Relaxed structures: Co2B

In Co2B, one Co atom in 16 was replaced by Ge, Pd or Au. All runs used one cell of 24 atoms, in which the atoms and the lattice relaxed.

Ge substituting for Co in Co2B (I4/mcm), 1 in 16, spin-polarized, relaxed in PBEsol:
{"group": "Imm2", "cell": {"a": 7.064, "b": 8.333, "c": 6.939}, "sites": [["B", "8e", 0.2339, 0.1433, 0.7458], ["B", "8e", 0.25, 0.1256, 0.2491], ["Co", "2a", 0, 0, 0.3292], ["Co", "2a", 0, 0, 0.6686], ["Co", "2b", 0, 0.5, 0.6669], ["Co", "4c", 0.1648, 0, 0.9958], ["Co", "4c", 0.1703, 0.5, 0.0054], ["Co", "4d", 0, 0.254, 0.8394], ["Co", "4d", 0, 0.2589, 0.1706], ["Co", "8e", 0.1656, 0.2511, 0.4978], ["Ge", "2b", 0, 0.5, 0.3423]]}

Ge substituting for Co in Co2B (I4/mcm), 1 in 16, spin-polarized, relaxed in r2SCAN (doubtful):
{"group": "Imm2", "cell": {"a": 7.144, "b": 8.397, "c": 6.953}, "sites": [["B", "8e", 0.2356, 0.1421, 0.7457], ["B", "8e", 0.2496, 0.1242, 0.2496], ["Co", "2a", 0, 0, 0.3323], ["Co", "2a", 0, 0, 0.6704], ["Co", "2b", 0, 0.5, 0.6666], ["Co", "4c", 0.1627, 0, 0.9995], ["Co", "4c", 0.1718, 0.5, 0.0053], ["Co", "4d", 0, 0.2546, 0.8329], ["Co", "4d", 0, 0.2555, 0.1718], ["Co", "8e", 0.1636, 0.2526, 0.4977], ["Ge", "2b", 0, 0.5, 0.3397]]}

Ge substituting for Co in Co2B (I4/mcm), 1 in 16, spin-polarized, relaxed in HSE06 (doubtful):
{"group": "Imm2", "cell": {"a": 7.272, "b": 8.469, "c": 7.013}, "sites": [["B", "8e", 0.2387, 0.157, 0.7453], ["B", "8e", 0.2432, 0.1181, 0.2527], ["Co", "2a", 0, 0, 0.3295], ["Co", "2a", 0, 0, 0.683], ["Co", "2b", 0, 0.5, 0.6607], ["Co", "4c", 0.1675, 0, 0.9916], ["Co", "4c", 0.1712, 0.5, 0.0143], ["Co", "4d", 0, 0.2538, 0.172], ["Co", "4d", 0, 0.2602, 0.8279], ["Co", "8e", 0.162, 0.2523, 0.4966], ["Ge", "2b", 0, 0.5, 0.3368]]}

Pd substituting for Co in Co2B (I4/mcm), 1 in 16, spin-polarized, relaxed in PBEsol:
{"group": "Imm2", "cell": {"a": 6.989, "b": 8.461, "c": 6.98}, "sites": [["B", "8e", 0.2431, 0.1376, 0.7473], ["B", "8e", 0.2495, 0.3706, 0.7498], ["Co", "2a", 0, 0, 0.3339], ["Co", "2a", 0, 0, 0.6703], ["Co", "2b", 0, 0.5, 0.6833], ["Co", "4c", 0.1645, 0, 0.0026], ["Co", "4c", 0.1734, 0.5, 0.9982], ["Co", "4d", 0, 0.2423, 0.1615], ["Co", "4d", 0, 0.2508, 0.8352], ["Co", "8e", 0.1665, 0.2496, 0.4992], ["Pd", "2b", 0, 0.5, 0.3326]]}

Pd substituting for Co in Co2B (I4/mcm), 1 in 16, spin-polarized, relaxed in r2SCAN (doubtful):
{"group": "Imm2", "cell": {"a": 7.026, "b": 8.607, "c": 7.009}, "sites": [["B", "8e", 0.2418, 0.1331, 0.7475], ["B", "8e", 0.2493, 0.3749, 0.7498], ["Co", "2a", 0, 0, 0.3323], ["Co", "2a", 0, 0, 0.6693], ["Co", "2b", 0, 0.5, 0.6842], ["Co", "4c", 0.1651, 0, 0.0014], ["Co", "4c", 0.1729, 0.5, 0.9988], ["Co", "4d", 0, 0.2438, 0.1658], ["Co", "4d", 0, 0.2506, 0.8326], ["Co", "8e", 0.1699, 0.2496, 0.4988], ["Pd", "2b", 0, 0.5, 0.333]]}

Pd substituting for Co in Co2B (I4/mcm), 1 in 16, spin-polarized, relaxed in HSE06 (doubtful):
{"group": "Imm2", "cell": {"a": 7.213, "b": 8.534, "c": 7.088}, "sites": [["B", "8e", 0.2426, 0.1321, 0.7474], ["B", "8e", 0.2469, 0.3754, 0.7514], ["Co", "2a", 0, 0, 0.3346], ["Co", "2a", 0, 0, 0.6735], ["Co", "2b", 0, 0.5, 0.6816], ["Co", "4c", 0.1644, 0, 0.9971], ["Co", "4c", 0.1723, 0.5, 0.9966], ["Co", "4d", 0, 0.2415, 0.1667], ["Co", "4d", 0, 0.2511, 0.8364], ["Co", "8e", 0.1692, 0.2497, 0.4979], ["Pd", "2b", 0, 0.5, 0.3295]]}

Au substituting for Co in Co2B (I4/mcm), 1 in 16, spin-polarized, relaxed in PBEsol:
{"group": "Imm2", "cell": {"a": 7.032, "b": 8.488, "c": 7.0}, "sites": [["Au", "2b", 0, 0.5, 0.3346], ["B", "8e", 0.2382, 0.1425, 0.7453], ["B", "8e", 0.2494, 0.3707, 0.7498], ["Co", "2a", 0, 0, 0.3346], ["Co", "2a", 0, 0, 0.6714], ["Co", "2b", 0, 0.5, 0.6885], ["Co", "4c", 0.1631, 0, 0.0037], ["Co", "4c", 0.1758, 0.5, 0.9988], ["Co", "4d", 0, 0.2407, 0.1608], ["Co", "4d", 0, 0.2515, 0.8359], ["Co", "8e", 0.1667, 0.2498, 0.4982]]}

Au substituting for Co in Co2B (I4/mcm), 1 in 16, spin-polarized, relaxed in r2SCAN (doubtful):
{"group": "Imm2", "cell": {"a": 7.046, "b": 8.596, "c": 7.075}, "sites": [["Au", "2a", 0, 0, 0.8349], ["B", "8e", 0.2369, 0.3589, 0.2452], ["B", "8e", 0.2492, 0.1283, 0.25], ["Co", "2a", 0, 0, 0.189], ["Co", "2b", 0, 0.5, 0.1702], ["Co", "2b", 0, 0.5, 0.8334], ["Co", "4c", 0.1636, 0.5, 0.5027], ["Co", "4c", 0.1741, 0, 0.499], ["Co", "4d", 0, 0.2488, 0.3369], ["Co", "4d", 0, 0.2579, 0.6616], ["Co", "8e", 0.1711, 0.2504, 0.9979]]}
